Relaxed structures: RbNaMg2As2

In RbNaMg2As2, a fraction x of the Mg atoms was replaced by Zn. Every composition used one cell of 12 atoms with 4 of these sites, and the atoms and the lattice relaxed.

RbNaMg2As2 (P4mm), relaxed in HSE06 (our DFT code):
{"group": "P4mm", "cell": {"a": 4.472, "c": 8.152}, "sites": [["As", "1a", 0, 0, 0.8052], ["As", "1b", 0.5, 0.5, 0.4317], ["Mg", "2c", 0, 0.5, 0.6257], ["Na", "1a", 0, 0, 0.3289], ["Rb", "1b", 0.5, 0.5, 0.9997]]}

RbNaMg2As2 (P4mm), relaxed in vdW-DF2 (VASP):
{"group": "P4mm", "cell": {"a": 4.547, "c": 8.273}, "sites": [["As", "1a", 0, 0, 0.4315], ["As", "1b", 0.5, 0.5, 0.8079], ["Mg", "2c", 0, 0.5, 0.6266], ["Na", "1b", 0.5, 0.5, 0.32], ["Rb", "1a", 0, 0, 0.0045]]}

RbNaMg2As2 (P4mm), relaxed in BLYP (VASP):
{"group": "P4mm", "cell": {"a": 4.541, "c": 8.468}, "sites": [["As", "1a", 0, 0, 0.7976], ["As", "1b", 0.5, 0.5, 0.4328], ["Mg", "2c", 0, 0.5, 0.624], ["Na", "1a", 0, 0, 0.3376], ["Rb", "1b", 0.5, 0.5, 0.0009]]}

Rb2Na2Mg3ZnAs4 (Fmm2), relaxed in PBEsol (our DFT code):
{"group": "Fmm2", "cell": {"a": 8.737, "b": 8.798, "c": 16.095}, "sites": [["As", "8c", 0, 0.2447, 0.465], ["As", "8d", 0.2453, 0, 0.6547], ["Mg", "4a", 0, 0, 0.0612], ["Mg", "8b", 0.25, 0.25, 0.063], ["Na", "8d", 0.2383, 0, 0.4133], ["Rb", "8c", 0, 0.2474, 0.7491], ["Zn", "4a", 0, 0, 0.5655]]}

Rb2Na2Mg3ZnAs4 (Fmm2), relaxed in r2SCAN (our DFT code):
{"group": "Fmm2", "cell": {"a": 8.773, "b": 8.846, "c": 16.353}, "sites": [["As", "8c", 0, 0.246, 0.466], ["As", "8d", 0.2462, 0, 0.651], ["Mg", "4a", 0, 0, 0.0602], ["Mg", "8b", 0.25, 0.25, 0.0623], ["Na", "8d", 0.2364, 0, 0.417], ["Rb", "8c", 0, 0.2467, 0.7495], ["Zn", "4a", 0, 0, 0.5652]]}

Rb2Na2Mg3ZnAs4 (Fmm2), relaxed in vdW-DF2 (VASP):
{"group": "Fmm2", "cell": {"a": 8.948, "b": 9.04, "c": 16.765}, "sites": [["As", "8c", 0, 0.2498, 0.9641], ["As", "8d", 0.2488, 0, 0.1526], ["Mg", "4a", 0, 0, 0.059], ["Mg", "8b", 0.25, 0.25, 0.0622], ["Na", "8d", 0.2325, 0, 0.4151], ["Rb", "8c", 0, 0.2442, 0.7513], ["Zn", "4a", 0, 0, 0.5674]]}

Rb2Na2Mg3ZnAs4 (Fmm2), relaxed in BLYP (VASP):
{"group": "Fmm2", "cell": {"a": 8.929, "b": 9.033, "c": 17.077}, "sites": [["As", "8c", 0, 0.2492, 0.4655], ["As", "8d", 0.2488, 0, 0.6479], ["Mg", "4a", 0, 0, 0.0584], ["Mg", "8b", 0.25, 0.25, 0.0612], ["Na", "8d", 0.232, 0, 0.4223], ["Rb", "8c", 0, 0.2452, 0.7496], ["Zn", "4a", 0, 0, 0.5656]]}

RbNaMgZnAs2 (Pmm2), relaxed in HSE06 (our DFT code):
{"group": "Pmm2", "cell": {"a": 4.303, "b": 4.37, "c": 8.313}, "sites": [["As", "1a", 0, 0, 0.5698], ["As", "1d", 0.5, 0.5, 0.2009], ["Mg", "1c", 0.5, 0, 0.3768], ["Na", "1d", 0.5, 0.5, 0.6569], ["Rb", "1a", 0, 0, 0.0032], ["Zn", "1b", 0, 0.5, 0.3755]]}

RbNaMgZnAs2 (Pmm2), relaxed in PBEsol (our DFT code):
{"group": "Pmm2", "cell": {"a": 4.262, "b": 4.327, "c": 8.171}, "sites": [["As", "1b", 0, 0.5, 0.5714], ["As", "1c", 0.5, 0, 0.195], ["Mg", "1d", 0.5, 0.5, 0.3755], ["Na", "1c", 0.5, 0, 0.6634], ["Rb", "1b", 0, 0.5, 0.0033], ["Zn", "1a", 0, 0, 0.3743]]}

RbNaMgZnAs2 (Pmm2), relaxed in r2SCAN (our DFT code):
{"group": "Pmm2", "cell": {"a": 4.284, "b": 4.355, "c": 8.285}, "sites": [["As", "1b", 0, 0.5, 0.5697], ["As", "1c", 0.5, 0, 0.201], ["Mg", "1d", 0.5, 0.5, 0.3768], ["Na", "1c", 0.5, 0, 0.6577], ["Rb", "1b", 0, 0.5, 0.0024], ["Zn", "1a", 0, 0, 0.3755]]}

RbNaMgZnAs2 (Pmm2), relaxed in vdW-DF2 (VASP):
{"group": "Pmm2", "cell": {"a": 4.397, "b": 4.479, "c": 8.495}, "sites": [["As", "1a", 0, 0, 0.5742], ["As", "1d", 0.5, 0.5, 0.1968], ["Mg", "1c", 0.5, 0, 0.3766], ["Na", "1d", 0.5, 0.5, 0.6621], ["Rb", "1a", 0, 0, 0.9983], ["Zn", "1b", 0, 0.5, 0.3751]]}

RbNaMgZnAs2 (Pmm2), relaxed in BLYP (VASP):
{"group": "Pmm2", "cell": {"a": 4.38, "b": 4.469, "c": 8.62}, "sites": [["As", "1a", 0, 0, 0.5705], ["As", "1d", 0.5, 0.5, 0.2052], ["Mg", "1c", 0.5, 0, 0.3783], ["Na", "1d", 0.5, 0.5, 0.65], ["Rb", "1a", 0, 0, 0.0023], ["Zn", "1b", 0, 0.5, 0.3766]]}

Rb2Na2MgZn3As4 (Fmm2), relaxed in PBEsol (our DFT code):
{"group": "Fmm2", "cell": {"a": 8.455, "b": 8.526, "c": 16.345}, "sites": [["As", "8c", 0, 0.2441, 0.6508], ["As", "8d", 0.2454, 0, 0.4653], ["Mg", "4a", 0, 0, 0.0614], ["Na", "8c", 0, 0.2439, 0.4208], ["Rb", "8d", 0.2492, 0, 0.7473], ["Zn", "4a", 0, 0, 0.5627], ["Zn", "8b", 0.25, 0.25, 0.0622]]}

Rb2Na2MgZn3As4 (Fmm2), relaxed in r2SCAN (our DFT code):
{"group": "Fmm2", "cell": {"a": 8.51, "b": 8.587, "c": 16.57}, "sites": [["As", "8c", 0, 0.2449, 0.6481], ["As", "8d", 0.2463, 0, 0.4658], ["Mg", "4a", 0, 0, 0.0605], ["Na", "8c", 0, 0.2424, 0.4236], ["Rb", "8d", 0.2486, 0, 0.7478], ["Zn", "4a", 0, 0, 0.5625], ["Zn", "8b", 0.25, 0.25, 0.0617]]}

Rb2Na2MgZn3As4 (Fmm2), relaxed in vdW-DF2 (VASP):
{"group": "Fmm2", "cell": {"a": 8.799, "b": 8.879, "c": 16.994}, "sites": [["As", "8c", 0, 0.2494, 0.6508], ["As", "8d", 0.2497, 0, 0.9624], ["Mg", "4a", 0, 0, 0.0593], ["Na", "8c", 0, 0.2371, 0.4222], ["Rb", "8d", 0.246, 0, 0.7496], ["Zn", "4a", 0, 0, 0.5646], ["Zn", "8b", 0.25, 0.25, 0.0615]]}

Rb2Na2MgZn3As4 (Fmm2), relaxed in BLYP (VASP):
{"group": "Fmm2", "cell": {"a": 8.751, "b": 8.84, "c": 17.235}, "sites": [["As", "8c", 0, 0.2471, 0.6465], ["As", "8d", 0.2489, 0, 0.4649], ["Mg", "4a", 0, 0, 0.0592], ["Na", "8c", 0, 0.2387, 0.4275], ["Rb", "8d", 0.247, 0, 0.7477], ["Zn", "4a", 0, 0, 0.5626], ["Zn", "8b", 0.25, 0.25, 0.061]]}

RbNaZn2As2 (P4mm), relaxed in HSE06 (our DFT code):
{"group": "P4mm", "cell": {"a": 4.24, "c": 8.349}, "sites": [["As", "1a", 0, 0, 0.4319], ["As", "1b", 0.5, 0.5, 0.7948], ["Na", "1b", 0.5, 0.5, 0.3515], ["Rb", "1a", 0, 0, 0.9935], ["Zn", "2c", 0, 0.5, 0.6226]]}

RbNaZn2As2 (P4mm), relaxed in PBEsol (our DFT code):
{"group": "P4mm", "cell": {"a": 4.183, "c": 8.208}, "sites": [["As", "1a", 0, 0, 0.7989], ["As", "1b", 0.5, 0.5, 0.4315], ["Na", "1a", 0, 0, 0.3467], ["Rb", "1b", 0.5, 0.5, 0.9929], ["Zn", "2c", 0, 0.5, 0.6235]]}

RbNaZn2As2 (P4mm), relaxed in r2SCAN (our DFT code):
{"group": "P4mm", "cell": {"a": 4.215, "c": 8.318}, "sites": [["As", "1a", 0, 0, 0.4321], ["As", "1b", 0.5, 0.5, 0.7941], ["Na", "1b", 0.5, 0.5, 0.3521], ["Rb", "1a", 0, 0, 0.9939], ["Zn", "2c", 0, 0.5, 0.6224]]}

RbNaZn2As2 (P4mm), relaxed in vdW-DF2 (VASP):
{"group": "P4mm", "cell": {"a": 4.392, "c": 8.507}, "sites": [["As", "1a", 0, 0, 0.8005], ["As", "1b", 0.5, 0.5, 0.4239], ["Na", "1a", 0, 0, 0.3501], ["Rb", "1b", 0.5, 0.5, 0.9972], ["Zn", "2c", 0, 0.5, 0.6227]]}

RbNaZn2As2 (P4mm), relaxed in BLYP (VASP):
{"group": "P4mm", "cell": {"a": 4.36, "c": 8.634}, "sites": [["As", "1a", 0, 0, 0.7917], ["As", "1b", 0.5, 0.5, 0.4299], ["Na", "1a", 0, 0, 0.3594], ["Rb", "1b", 0.5, 0.5, 0.9935], ["Zn", "2c", 0, 0.5, 0.6212]]}
